Relaxed structures: MgCdHgZnS4

In MgCdHgZnS4, every Mg atom was replaced by Be or Sn. Each began in the structure of MgCdHgZnS4, and the atoms and the lattice relaxed within its symmetry.

MgCdHgZnS4 (Pm), relaxed in PBEsol (our DFT code):
{"group": "Pm", "cell": {"a": 5.667, "b": 4.007, "c": 8.038, "beta": 90.0}, "sites": [["Cd", "1a", 0.9992, 0, 0.7578], ["Hg", "1a", 0.002, 0, 0.2427], ["Mg", "1b", 0.4981, 0.5, 0.5003], ["S", "1a", 0.2553, 0, 0.5026], ["S", "1a", 0.2832, 0, 0.9983], ["S", "1b", 0.7275, 0.5, 0.2408], ["S", "1b", 0.7318, 0.5, 0.7584], ["Zn", "1b", 0.503, 0.5, 0.999]]}

MgCdHgZnS4 (Pm), relaxed in BEEF-vdW (VASP):
{"group": "Pm", "cell": {"a": 5.82, "b": 4.089, "c": 8.181, "beta": 90.01}, "sites": [["Cd", "1a", 0.0014, 0, 0.7562], ["Hg", "1a", 0.9981, 0, 0.2447], ["Mg", "1b", 0.5033, 0.5, 0.5007], ["S", "1a", 0.7167, 0, 0.9973], ["S", "1a", 0.7365, 0, 0.5039], ["S", "1b", 0.2702, 0.5, 0.7552], ["S", "1b", 0.2777, 0.5, 0.2437], ["Zn", "1b", 0.4962, 0.5, 0.9982]]}

BeCdHgZnS4 (Pm), relaxed in r2SCAN (our DFT code):
{"group": "Pm", "cell": {"a": 5.678, "b": 3.836, "c": 7.672, "beta": 90.07}, "sites": [["Be", "1b", 0.4928, 0.5, 0.4997], ["Cd", "1a", 0.001, 0, 0.7363], ["Hg", "1a", 0.9981, 0, 0.267], ["S", "1a", 0.6863, 0, 0.5024], ["S", "1a", 0.7349, 0, 0.9981], ["S", "1b", 0.2888, 0.5, 0.7329], ["S", "1b", 0.2941, 0.5, 0.2649], ["Zn", "1b", 0.504, 0.5, 0.9985]]}

BeCdHgZnS4 (Pm), relaxed in HSE06 (our DFT code):
{"group": "Pm", "cell": {"a": 5.663, "b": 3.846, "c": 7.699, "beta": 90.02}, "sites": [["Be", "1b", 0.4925, 0.5, 0.4999], ["Cd", "1a", 0.0009, 0, 0.7353], ["Hg", "1a", 0.998, 0, 0.2667], ["S", "1a", 0.6865, 0, 0.5018], ["S", "1a", 0.7378, 0, 0.9984], ["S", "1b", 0.2884, 0.5, 0.7318], ["S", "1b", 0.2919, 0.5, 0.267], ["Zn", "1b", 0.504, 0.5, 0.9992]]}

SnCdHgZnS4 (Pm), relaxed in BEEF-vdW (VASP):
{"group": "Pm", "cell": {"a": 5.694, "b": 4.061, "c": 9.906, "beta": 95.24}, "sites": [["Cd", "1a", 0.9999, 0, 0.773], ["Hg", "1a", 0.9934, 0, 0.1542], ["S", "1a", 0.2019, 0, 0.5537], ["S", "1a", 0.3019, 0, 0.9861], ["S", "1b", 0.718, 0.5, 0.7911], ["S", "1b", 0.7567, 0.5, 0.2082], ["Sn", "1b", 0.4982, 0.5, 0.5354], ["Zn", "1b", 0.5301, 0.5, 0.9983]]}

SnCdHgZnS4 (Pm), relaxed in r2SCAN (our DFT code):
{"group": "Pm", "cell": {"a": 5.636, "b": 3.988, "c": 9.638, "beta": 101.21}, "sites": [["Cd", "1a", 0.9806, 0, 0.7725], ["Hg", "1a", 0.035, 0, 0.1556], ["S", "1a", 0.1565, 0, 0.5533], ["S", "1a", 0.3208, 0, 0.9899], ["S", "1b", 0.7015, 0.5, 0.7875], ["S", "1b", 0.8173, 0.5, 0.2142], ["Sn", "1b", 0.4402, 0.5, 0.5263], ["Zn", "1b", 0.5482, 0.5, 0.0006]]}
